CaMgGe (P4/nmm)

CaMgGe was built from CaMgSn (P4/nmm) by replacing Sn by Ge.

The geometry is from r2SCAN (our DFT code, 500 eV cutoff) under symmetry constraints. Values from the hybrid HSE06 (our DFT code), PBEsol (our DFT code) and the machine-learned potential PET-MAD-S 1.6 follow a separate relaxation.

Computing times, on virtual CPUs of a shared AMD EPYC server
Method | k-points | One run
r2SCAN (our DFT code) | 9×9×6 | 44 s on 1 CPU
r2SCAN (VASP) | 9×9×6 | not given
PBEsol (our DFT code) | 9×9×6 | 35 s on 1 CPU
r2SCAN-L (VASP) | 9×9×6 | not given
TPSS (VASP) | 9×9×6 | not given
HSE06 (our DFT code) | 9×9×6 | 32 s on 8 CPUs
PET-MAD-S 1.6 | n/a | under 1 s on 1 CPU
One run is the wall time to compute the 6-atom cell from scratch, at fixed geometry with those k-points, plus any analysis of its bands, orbitals and charges, which differs between methods.

The crystal is tetragonal (P4/nmm). Its primitive cell in extended XYZ format, in Å:
6
Lattice="4.4001 0 0 0 4.4001 0 0 0 7.3107" pbc="T T T"
Mg 0 0 0
Mg 2.2 2.2 0
Ca 2.2 0 2.529
Ca 0 2.2 4.782
Ge 2.2 0 5.606
Ge 0 2.2 1.705

Band gap (eV): r2SCAN gives 0.36, HSE06 gives 0.48, PBEsol gives 0.00
Formation energy (eV/atom): r2SCAN gives −0.637, HSE06 gives −0.590, PBEsol gives −0.574, PET-MAD-S 1.6 gives −0.645
Volume per atom (Å³): r2SCAN gives 23.59, HSE06 gives 23.81, PBEsol gives 23.18, PET-MAD-S 1.6 gives 23.52
Bulk modulus (GPa): HSE06 gives 49, PBEsol gives 48, PET-MAD-S 1.6 gives 48
Harmonic-mean electron mass (m_e): HSE06 gives 0.404
Shear modulus (GPa): HSE06 gives 39, PBEsol gives 35, PET-MAD-S 1.6 gives 37
Debye temperature from elasticity (K): HSE06 gives 397, PBEsol gives 377, PET-MAD-S 1.6 gives 390
Highest TO phonon at Γ (cm⁻¹): r2SCAN gives 294, HSE06 gives 297, PBEsol gives 285, PET-MAD-S 1.6 gives 300

In r2SCAN the gap is nearly direct; the valence edge is mainly Ge p.

At 0 K, r2SCAN finds no imaginary vibration at the zone centre.